Relaxed structures: ZnS

In ZnS, every S atom was replaced by Se or Te. Each began in the structure of ZnS, and the atoms and the lattice relaxed within its symmetry.

ZnTe (R3m), relaxed in r2SCAN (VASP):
{"group": "R3m", "cell": {"a": 4.313, "c": 53.209}, "sites": [["Te", "3a", 0, 0, 0.4167], ["Te", "3a", 0, 0, 0.5501], ["Te", "3a", 0, 0, 0.6835], ["Te", "3a", 0, 0, 0.8167], ["Te", "3a", 0, 0, 0.9502], ["Zn", "3a", 0, 0, 0], ["Zn", "3a", 0, 0, 0.4665], ["Zn", "3a", 0, 0, 0.5999], ["Zn", "3a", 0, 0, 0.7332], ["Zn", "3a", 0, 0, 0.8665]]}

ZnSe (R3m), held on the lattice of ZnS, relaxed in r2SCAN (VASP):
{"group": "R3m", "cell": {"a": 3.806, "c": 46.798}, "sites": [["Se", "3a", 0, 0, 0.4166], ["Se", "3a", 0, 0, 0.5501], ["Se", "3a", 0, 0, 0.6835], ["Se", "3a", 0, 0, 0.8167], ["Se", "3a", 0, 0, 0.9502], ["Zn", "3a", 0, 0, 0], ["Zn", "3a", 0, 0, 0.4665], ["Zn", "3a", 0, 0, 0.5999], ["Zn", "3a", 0, 0, 0.7332], ["Zn", "3a", 0, 0, 0.8666]]}

ZnSe (R3m), held on the lattice of ZnS, relaxed in PBEsol (VASP):
{"group": "R3m", "cell": {"a": 3.785, "c": 46.543}, "sites": [["Se", "3a", 0, 0, 0.0498], ["Se", "3a", 0, 0, 0.1833], ["Se", "3a", 0, 0, 0.3165], ["Se", "3a", 0, 0, 0.4499], ["Se", "3a", 0, 0, 0.5834], ["Zn", "3a", 0, 0, 0.1334], ["Zn", "3a", 0, 0, 0.2668], ["Zn", "3a", 0, 0, 0.4001], ["Zn", "3a", 0, 0, 0.5335], ["Zn", "3a", 0, 0, 0]]}
